Monoclinic MoWO4Cl4 from first principles

This crystal was modelled from WO2Cl2 (Pmc21) by replacing 50% of the W by Mo in an ordered pattern.

VASP relaxed the cell in rev-vdW-DF2, with PBE PAW potentials (O, Cl, Mo_sv, W_sv), a 520 eV cutoff, Gaussian smearing of 0.02 eV. That geometry also served for the hybrid HSE06@PBE (GPAW) and r2SCAN (GPAW).

Computing times, on virtual CPUs of a shared server
Method | k-points | One run
rev-vdW-DF2 (VASP) | 3×7×4 | not given
r2SCAN (GPAW) | 3×7×4 | 13 min on 8 CPUs
HSE06@PBE (GPAW) | 2×4×2 | 4.8 min on 4 CPUs
One run is the wall time to compute the 10-atom cell from scratch, at fixed geometry with those k-points, plus any analysis of its bands, orbitals and charges, which differs between methods.

Spin-orbit coupling is left out of the properties listed below, though the crystal holds W.

The crystal is monoclinic (Pm). Its primitive cell in POSCAR format:
MoWO4Cl4
1.0
7.9518 0 0
0 3.8896 0.0016
0 0.0032 7.6948
O Cl Mo W
4 4 1 1
Direct
0 0.0058 0.5292
0 0.9924 0.0302
0 0.5086 0.2832
0 0.4944 0.7819
0.2843 0.4762 0.5481
0.7157 0.4762 0.5481
0.2857 0.5171 0.0503
0.7143 0.5171 0.0503
0 0.5617 0.5108
0 0.4504 0.0119

Mo has 2 Cl at 2.30 and 4 O at 1.73 to 2.17 Å; W has 2 Cl at 2.31 and 4 O at 1.78 to 2.11 Å.

Property | Method and value
Band gap (eV) | rev-vdW-DF2 gives 1.93, HSE06@PBE gives 3.37, r2SCAN gives 2.20
Formation energy (eV/atom) | rev-vdW-DF2 gives −1.677
Volume per atom (Å³) | rev-vdW-DF2 gives 23.80

In rev-vdW-DF2 the valence edge is mainly Cl p; the conduction edge is mainly Mo d, W d and O p.